Relaxed structures: In6ReO12

One point defect at a time was put into In6ReO12: O vacancy (3-fold site); O vacancy (4-fold site); H interstitial. The perfect cell has 38 atoms. Its lattice was held, and the atoms relaxed.

A neutral O vacancy (3-fold site) in In6ReO12 (R-3), 38-atom cell, spin-polarized, relaxed in r2SCAN:
37
Lattice="4.7636 -2.7503 5.9512 -4.7636 -2.7503 5.9512 0 -5.5006 -5.9512" pbc="T T T"
O -1.161 -7.053 -2.48
O -0.753 -3.804 -2.439
O 2.104 -5.767 -2.256
O 0.711 -7.331 -0.529
O -2.025 -5.277 -0.532
O 1.172 -3.903 -0.484
In -1.407 -7.2 -0.203
In -0.831 -3.52 -0.157
In 2.032 -5.811 -0.045
O 3.23 -7.722 0.37
O -3.861 -6.92 1.036
O 0.84 -1.421 1.091
O -1.222 -6.759 1.96
O -0.509 -3.863 1.992
O 1.687 -5.985 2.077
O 1.18 -9.269 2.255
O -3.924 -4.537 2.444
In -0.842 -8.794 2.674
In -2.467 -3.069 2.748
In 3.387 -4.599 2.883
Re -0.036 -5.526 3.034
In 2.415 -7.866 3.229
In -3.307 -6.49 3.179
In 0.882 -2.154 3.209
O 1.215 -4.219 3.993
O 0.4 -7.28 4.068
O -1.733 -5.124 4.055
O -3.416 -2.477 4.732
O 4.07 -4.261 4.973
Re -4.65 -2.869 6.006
In 1.229 -3.779 6.063
In 0.852 -7.531 6.221
In -2.089 -5.368 6.181
O -0.964 -3.648 6.431
O 1.994 -5.67 6.485
O -1.181 -7.289 6.558
O -1.861 -5.322 8.416

A neutral O vacancy (3-fold site) in In6ReO12 (R-3), 38-atom cell, spin-polarized, relaxed in PBEsol:
37
Lattice="4.7625 -2.7496 5.9607 -4.7625 -2.7496 5.9607 0 -5.4993 -5.9607" pbc="T T T"
O -1.16 -7.049 -2.487
O -0.766 -3.786 -2.445
O 2.096 -5.76 -2.272
O 0.715 -7.336 -0.542
O -2.023 -5.272 -0.542
O 1.178 -3.893 -0.503
In -1.413 -7.205 -0.214
In -0.829 -3.51 -0.161
In 2.039 -5.815 -0.056
O 3.225 -7.712 0.411
O -3.843 -6.922 1.038
O 0.818 -1.44 1.083
O -1.164 -6.744 1.953
O -0.509 -3.896 1.997
O 1.639 -5.965 2.068
O 1.182 -9.273 2.27
O -3.904 -4.544 2.462
In -0.841 -8.801 2.685
In -2.479 -3.04 2.74
In 3.396 -4.588 2.89
Re -0.039 -5.524 3.035
In 2.418 -7.862 3.228
In -3.319 -6.498 3.182
In 0.878 -2.151 3.211
O 1.168 -4.242 3.996
O 0.405 -7.225 4.072
O -1.667 -5.165 4.069
O -3.413 -2.484 4.744
O 4.039 -4.242 4.985
Re -4.651 -2.867 6.02
In 1.238 -3.773 6.075
In 0.858 -7.532 6.234
In -2.085 -5.372 6.203
O 1.994 -5.668 6.501
O -0.962 -3.648 6.451
O -1.178 -7.298 6.584
O -1.875 -5.326 8.431

A neutral O vacancy (4-fold site) in In6ReO12 (R-3), 38-atom cell, spin-polarized, relaxed in r2SCAN:
37
Lattice="4.7636 -2.7503 5.9512 -4.7636 -2.7503 5.9512 0 -5.5006 -5.9512" pbc="T T T"
O 1.927 -5.767 -2.509
O -1.149 -7.003 -2.358
O 1.1 -3.867 -0.745
O 0.854 -7.341 -0.528
O -1.869 -5.186 -0.476
In 2.177 -5.771 -0.343
In -1.32 -7.199 -0.154
In -0.774 -3.338 0.051
O 3.23 -8.221 0.978
O -3.881 -6.895 0.979
O 0.689 -1.57 0.99
O 1.25 -5.622 1.749
O -1.149 -6.832 2.016
O -0.666 -3.8 2.126
O 2.785 -2.728 2.428
O 1.18 -9.225 2.46
O -3.878 -4.6 2.452
In -0.88 -9.015 2.75
In 3.457 -4.726 2.802
In -2.585 -2.919 2.815
In -3.139 -6.498 3.005
Re 0.019 -5.48 3.052
In 0.806 -2.159 3.12
In 2.71 -7.77 3.2
O 0.663 -6.964 4.043
O -1.55 -5.313 4.073
O 1.003 -4.228 4.071
O -0.734 -9.589 4.851
O 3.928 -4.216 4.866
O -3.173 -2.863 4.902
In 0.888 -7.526 6.149
In -2.23 -5.291 6.184
In 1.296 -3.721 6.199
O -1.182 -7.227 6.475
O -0.899 -3.696 6.49
O 1.955 -5.636 6.564
Re -0.008 -5.523 11.844

A neutral O vacancy (4-fold site) in In6ReO12 (R-3), 38-atom cell, spin-polarized, relaxed in PBEsol:
37
Lattice="4.7625 -2.7496 5.9607 -4.7625 -2.7496 5.9607 0 -5.4993 -5.9607" pbc="T T T"
O 1.935 -5.761 -2.508
O -1.146 -7.003 -2.375
O 1.1 -3.869 -0.742
O 0.844 -7.339 -0.543
O -1.875 -5.186 -0.494
In 2.177 -5.777 -0.333
In -1.33 -7.202 -0.164
In -0.776 -3.344 0.048
O 3.21 -8.211 0.985
O -3.895 -6.909 0.992
O 0.689 -1.552 0.992
O 1.279 -5.634 1.764
O -1.143 -6.805 2.018
O -0.661 -3.819 2.126
O 2.779 -2.723 2.427
O 1.176 -9.222 2.47
O -3.884 -4.6 2.454
In -0.882 -9.013 2.753
In 3.445 -4.724 2.804
In -2.585 -2.923 2.824
In -3.138 -6.491 3.018
Re 0.018 -5.481 3.056
In 0.808 -2.156 3.124
In 2.709 -7.771 3.188
O 0.665 -6.95 4.049
O -1.554 -5.307 4.084
O 1.004 -4.236 4.075
O -0.744 -9.611 4.855
O 3.942 -4.211 4.877
O -3.158 -2.844 4.909
In 0.891 -7.525 6.164
In -2.228 -5.288 6.19
In 1.302 -3.714 6.216
O -1.177 -7.228 6.485
O -0.895 -3.69 6.509
O 1.958 -5.636 6.58
Re -0.008 -5.523 11.864

A neutral H interstitial in In6ReO12 (R-3), 38-atom cell, spin-polarized, relaxed in r2SCAN:
39
Lattice="4.7636 -2.7503 5.9512 -4.7636 -2.7503 5.9512 0 -5.5006 -5.9512" pbc="T T T"
O -0.76 -3.672 -2.396
O 0.893 -7.308 -0.558
O -1.869 -5.302 -0.453
O 1.152 -3.891 -0.503
In -1.385 -7.316 -0.168
In -0.812 -3.222 -0.224
In 2.221 -5.757 -0.131
Re -4.745 -8.22 0.005
O 0.539 -1.632 0.997
O 3.22 -8.068 1.095
O -3.569 -6.966 1.062
H -1.381 -4.869 1.293
O -0.892 -4.226 1.846
O -0.755 -6.83 1.964
O 1.731 -5.723 2.025
O 2.763 -2.571 2.426
O 1.189 -9.302 2.463
O -3.89 -4.56 2.458
In -0.824 -9.022 2.799
In 3.458 -4.516 2.772
In -2.602 -2.982 2.792
Re 0.091 -5.625 3.107
In 2.652 -7.946 3.21
In -3.378 -6.483 3.202
In 0.884 -1.937 3.154
O -1.136 -1.657 3.536
O -2.69 -8.415 3.551
O 0.727 -4.099 3.852
O 0.847 -6.961 4.123
O -1.571 -5.505 4.074
O 3.574 -3.978 4.888
O -3.115 -3.013 4.926
O -0.494 -9.399 4.963
In -2.202 -5.218 6.149
In 0.892 -7.657 6.191
In 1.452 -3.68 6.152
O -1.107 -7.133 6.528
O 1.965 -5.655 6.502
O -0.792 -3.708 6.514

A neutral H interstitial in In6ReO12 (R-3), 38-atom cell, spin-polarized, relaxed in PBEsol:
39
Lattice="4.7625 -2.7496 5.9607 -4.7625 -2.7496 5.9607 0 -5.4993 -5.9607" pbc="T T T"
O -0.769 -3.665 -2.39
O 0.884 -7.3 -0.556
O 1.156 -3.884 -0.512
O -1.86 -5.301 -0.421
In -1.381 -7.32 -0.164
In -0.803 -3.206 -0.219
In 2.222 -5.758 -0.134
Re -4.743 -8.215 0.008
O 0.535 -1.62 0.999
O 3.226 -8.055 1.095
O -3.592 -6.981 1.062
H -1.373 -4.885 1.247
O -0.889 -4.246 1.849
O -0.761 -6.85 1.977
O 1.715 -5.703 2.021
O 2.76 -2.568 2.425
O 1.193 -9.306 2.461
O -3.892 -4.566 2.454
In -0.824 -9.017 2.803
In 3.453 -4.514 2.775
In -2.595 -2.992 2.793
Re 0.089 -5.621 3.104
In 2.65 -7.949 3.22
In -3.375 -6.482 3.208
In 0.881 -1.944 3.165
O -2.695 -8.417 3.563
O -1.141 -1.656 3.55
O 0.73 -4.093 3.871
O 0.859 -6.951 4.13
O -1.565 -5.502 4.077
O 3.601 -3.954 4.895
O -3.128 -3.013 4.935
O -0.497 -9.4 4.973
In 0.891 -7.65 6.198
In -2.202 -5.215 6.156
In 1.447 -3.679 6.159
O -1.11 -7.13 6.538
O 1.975 -5.654 6.513
O -0.789 -3.712 6.525
